Relaxed structures: AuInSn

In AuInSn, a fraction x of the Sn atoms was replaced by Sb. Every composition used one cell of 12 atoms with 4 of these sites, and the atoms and the lattice relaxed.

Au4In4Sn3Sb (Pm), relaxed in PBEsol (VASP):
{"group": "Pm", "cell": {"a": 8.058, "b": 4.745, "c": 8.073, "beta": 109.98}, "sites": [["Au", "1a", 0.0025, 0, 0.4974], ["Au", "1a", 0.5001, 0, 0.9976], ["Au", "1b", 0.0018, 0.5, 0.0032], ["Au", "1b", 0.4964, 0.5, 0.502], ["In", "1a", 0.1265, 0, 0.8757], ["In", "1a", 0.3751, 0, 0.6257], ["In", "1b", 0.126, 0.5, 0.3774], ["In", "1b", 0.6208, 0.5, 0.8754], ["Sb", "1b", 0.8785, 0.5, 0.6264], ["Sn", "1a", 0.6188, 0, 0.3763], ["Sn", "1a", 0.8777, 0, 0.1208], ["Sn", "1b", 0.3759, 0.5, 0.1223]]}

Au2In2SnSb (Amm2), relaxed in PBEsol (VASP):
{"group": "Amm2", "cell": {"a": 4.693, "b": 9.411, "c": 13.215}, "sites": [["Au", "2b", 0.5, 0, 0.4961], ["Au", "2b", 0.5, 0, 0.9984], ["Au", "4d", 0, 0.2479, 0.2528], ["In", "2a", 0, 0, 0.1272], ["In", "2a", 0, 0, 0.3731], ["In", "4e", 0.5, 0.2475, 0.3752], ["Sb", "4e", 0.5, 0.2484, 0.1243], ["Sn", "2a", 0, 0, 0.624], ["Sn", "2a", 0, 0, 0.8766]]}

Au4In4SnSb3 (Amm2), relaxed in PBEsol (VASP):
{"group": "Amm2", "cell": {"a": 4.656, "b": 9.499, "c": 13.27}, "sites": [["Au", "2b", 0.5, 0, 0.0014], ["Au", "2b", 0.5, 0, 0.4947], ["Au", "4d", 0, 0.2449, 0.2523], ["In", "2a", 0, 0, 0.1288], ["In", "2a", 0, 0, 0.373], ["In", "4e", 0.5, 0.2464, 0.3757], ["Sb", "2a", 0, 0, 0.8755], ["Sb", "4e", 0.5, 0.2497, 0.1231], ["Sn", "2a", 0, 0, 0.6241]]}

AuInSb (Amm2), relaxed in PBEsol (VASP):
{"group": "Amm2", "cell": {"a": 4.667, "b": 9.524, "c": 13.252}, "sites": [["Au", "2b", 0.5, 0, 0.4963], ["Au", "2b", 0.5, 0, 0.9993], ["Au", "4d", 0, 0.2442, 0.2523], ["In", "2a", 0, 0, 0.1274], ["In", "2a", 0, 0, 0.3731], ["In", "4e", 0.5, 0.2452, 0.3755], ["Sb", "2a", 0, 0, 0.6247], ["Sb", "2a", 0, 0, 0.8753], ["Sb", "4e", 0.5, 0.2471, 0.1242]]}
